Relaxed structures: SnPb3STeSe2

A uniaxial stress strained SnPb3STeSe2 along [100]. Positive strain is tensile. Indices refer to the conventional cell of the ordered crystal (Pmm2). The atoms and the rest of the lattice relaxed, so that the only stress is the imposed one.

SnPb3STeSe2 (Pmm2), relaxed in r2SCAN (our DFT code):
{"group": "Pmm2", "cell": {"a": 4.363, "b": 8.717, "c": 6.325}, "sites": [["Pb", "1b", 0, 0.5, 0.5073], ["Pb", "2h", 0.5, 0.2307, 0.9909], ["S", "1a", 0, 0, 0.0634], ["Se", "2h", 0.5, 0.2444, 0.5177], ["Sn", "1a", 0, 0, 0.4783], ["Te", "1b", 0, 0.5, 0.0178]]}

SnPb3STeSe2 (Pmm2), relaxed in optB88-vdW (CP2K):
{"group": "Pmm2", "cell": {"a": 4.435, "b": 8.881, "c": 6.434}, "sites": [["Pb", "1b", 0, 0.5, 0.5081], ["Pb", "2h", 0.5, 0.2306, 0.9906], ["S", "1a", 0, 0, 0.0549], ["Se", "2h", 0.5, 0.2445, 0.5212], ["Sn", "1a", 0, 0, 0.4766], ["Te", "1b", 0, 0.5, 0.0209]]}

SnPb3STeSe2 (Pmm2), -1% uniaxial strain along [100], relaxed in r2SCAN (our DFT code):
{"group": "Pmm2", "cell": {"a": 4.319, "b": 8.767, "c": 6.328}, "sites": [["Pb", "1b", 0, 0.5, 0.5073], ["Pb", "2h", 0.5, 0.2307, 0.9906], ["S", "1a", 0, 0, 0.0635], ["Se", "2h", 0.5, 0.2443, 0.5177], ["Sn", "1a", 0, 0, 0.4786], ["Te", "1b", 0, 0.5, 0.0181]]}

SnPb3STeSe2 (Pmm2), -1% uniaxial strain along [100], relaxed in PBEsol (our DFT code):
{"group": "Pmm2", "cell": {"a": 4.258, "b": 8.66, "c": 6.22}, "sites": [["Pb", "1b", 0, 0.5, 0.5082], ["Pb", "2h", 0.5, 0.2298, 0.9969], ["S", "1a", 0, 0, 0.053], ["Se", "2h", 0.5, 0.2436, 0.5155], ["Sn", "1a", 0, 0, 0.4816], ["Te", "1b", 0, 0.5, 0.0164]]}

SnPb3STeSe2 (Pmm2), +1% uniaxial strain along [100], relaxed in r2SCAN (our DFT code):
{"group": "Pmm2", "cell": {"a": 4.406, "b": 8.669, "c": 6.315}, "sites": [["Pb", "1b", 0, 0.5, 0.5071], ["Pb", "2h", 0.5, 0.2307, 0.9928], ["S", "1a", 0, 0, 0.0636], ["Se", "2h", 0.5, 0.2446, 0.5162], ["Sn", "1a", 0, 0, 0.4788], ["Te", "1b", 0, 0.5, 0.0167]]}

SnPb3STeSe2 (Pmm2), +1% uniaxial strain along [100], relaxed in PBEsol (our DFT code):
{"group": "Pmm2", "cell": {"a": 4.344, "b": 8.556, "c": 6.217}, "sites": [["Pb", "1b", 0, 0.5, 0.5081], ["Pb", "2h", 0.5, 0.2297, 0.9974], ["S", "1a", 0, 0, 0.0529], ["Se", "2h", 0.5, 0.2439, 0.5155], ["Sn", "1a", 0, 0, 0.481], ["Te", "1b", 0, 0.5, 0.0159]]}

SnPb3STeSe2 (Pmm2), +2% uniaxial strain along [100], relaxed in PBEsol (our DFT code):
{"group": "Pmm2", "cell": {"a": 4.387, "b": 8.494, "c": 6.203}, "sites": [["Pb", "1b", 0, 0.5, 0.5062], ["Pb", "2h", 0.5, 0.2295, 0.0024], ["S", "1a", 0, 0, 0.0548], ["Se", "2h", 0.5, 0.2442, 0.5112], ["Sn", "1a", 0, 0, 0.4835], ["Te", "1b", 0, 0.5, 0.0123]]}

SnPb3STeSe2 (Pmm2), +2% uniaxial strain along [100], relaxed in optB88-vdW (CP2K):
{"group": "Pmm2", "cell": {"a": 4.523, "b": 8.789, "c": 6.423}, "sites": [["Pb", "1b", 0, 0.5, 0.5083], ["Pb", "2h", 0.5, 0.2308, 0.9913], ["S", "1a", 0, 0, 0.0545], ["Se", "2h", 0.5, 0.2449, 0.5211], ["Sn", "1a", 0, 0, 0.476], ["Te", "1b", 0, 0.5, 0.0202]]}

SnPb3STeSe2 (Pmm2), +2% uniaxial strain along [100], other dimensions held, relaxed in r2SCAN (our DFT code):
{"group": "Pmm2", "cell": {"a": 4.449, "b": 8.716, "c": 6.324}, "sites": [["Pb", "1b", 0, 0.5, 0.5076], ["Pb", "2h", 0.5, 0.2312, 0.9908], ["S", "1a", 0, 0, 0.0626], ["Se", "2h", 0.5, 0.2448, 0.519], ["Sn", "1a", 0, 0, 0.4762], ["Te", "1b", 0, 0.5, 0.018]]}

SnPb3STeSe2 (Pmm2), +2% uniaxial strain along [100], other dimensions held, relaxed in PBEsol (our DFT code):
{"group": "Pmm2", "cell": {"a": 4.387, "b": 8.608, "c": 6.219}, "sites": [["Pb", "1b", 0, 0.5, 0.5082], ["Pb", "2h", 0.5, 0.2301, 0.9981], ["S", "1a", 0, 0, 0.0526], ["Se", "2h", 0.5, 0.2441, 0.5157], ["Sn", "1a", 0, 0, 0.4798], ["Te", "1b", 0, 0.5, 0.0159]]}
